Relaxed structures: BiVO4

In BiVO4, every V atom was replaced by Nb or Ta. Each began in the structure of BiVO4, and the atoms and the lattice relaxed within its symmetry.

BiNbO4 (I41/amd), relaxed in HSE06 (VASP):
{"group": "I4_1/amd", "origin": 2, "cell": {"a": 7.434, "c": 6.774}, "sites": [["Bi", "4b", 0, 0.25, 0.375], ["Nb", "4a", 0, 0.25, 0.875], ["O", "16h", 0, 0.0618, 0.6994]]}

BiNbO4 (I41/amd), relaxed in MS1 (VASP):
{"group": "I4_1/amd", "origin": 2, "cell": {"a": 7.467, "c": 6.787}, "sites": [["Bi", "4b", 0, 0.25, 0.375], ["Nb", "4a", 0, 0.25, 0.875], ["O", "16h", 0, 0.0611, 0.6997]]}

BiTaO4 (I41/amd), relaxed in MS1 (VASP):
{"group": "I4_1/amd", "origin": 2, "cell": {"a": 7.481, "c": 6.8}, "sites": [["Bi", "4b", 0, 0.25, 0.375], ["O", "16h", 0, 0.0603, 0.6999], ["Ta", "4a", 0, 0.25, 0.875]]}

BiTaO4 (I41/amd), held on the lattice of BiVO4, relaxed in HSE06 (VASP):
{"group": "I4_1/amd", "origin": 2, "cell": {"a": 7.312, "c": 6.419}, "sites": [["Bi", "4b", 0, 0.25, 0.375], ["O", "16h", 0, 0.0572, 0.6955], ["Ta", "4a", 0, 0.25, 0.875]]}

BiTaO4 (I41/amd), held on the lattice of BiVO4, relaxed in PBEsol (VASP):
{"group": "I4_1/amd", "origin": 2, "cell": {"a": 7.303, "c": 6.412}, "sites": [["Bi", "4b", 0, 0.25, 0.375], ["O", "16h", 0, 0.0564, 0.6942], ["Ta", "4a", 0, 0.25, 0.875]]}

BiTaO4 (I41/amd), held on the lattice of BiVO4, relaxed in r2SCAN (VASP):
{"group": "I4_1/amd", "origin": 2, "cell": {"a": 7.309, "c": 6.454}, "sites": [["Bi", "4b", 0, 0.25, 0.375], ["O", "16h", 0, 0.0568, 0.6952], ["Ta", "4a", 0, 0.25, 0.875]]}

BiTaO4 (I41/amd), held on the lattice of BiVO4, relaxed in MS1 (VASP):
{"group": "I4_1/amd", "origin": 2, "cell": {"a": 7.358, "c": 6.454}, "sites": [["Bi", "4b", 0, 0.25, 0.375], ["O", "16h", 0, 0.0571, 0.6963], ["Ta", "4a", 0, 0.25, 0.875]]}
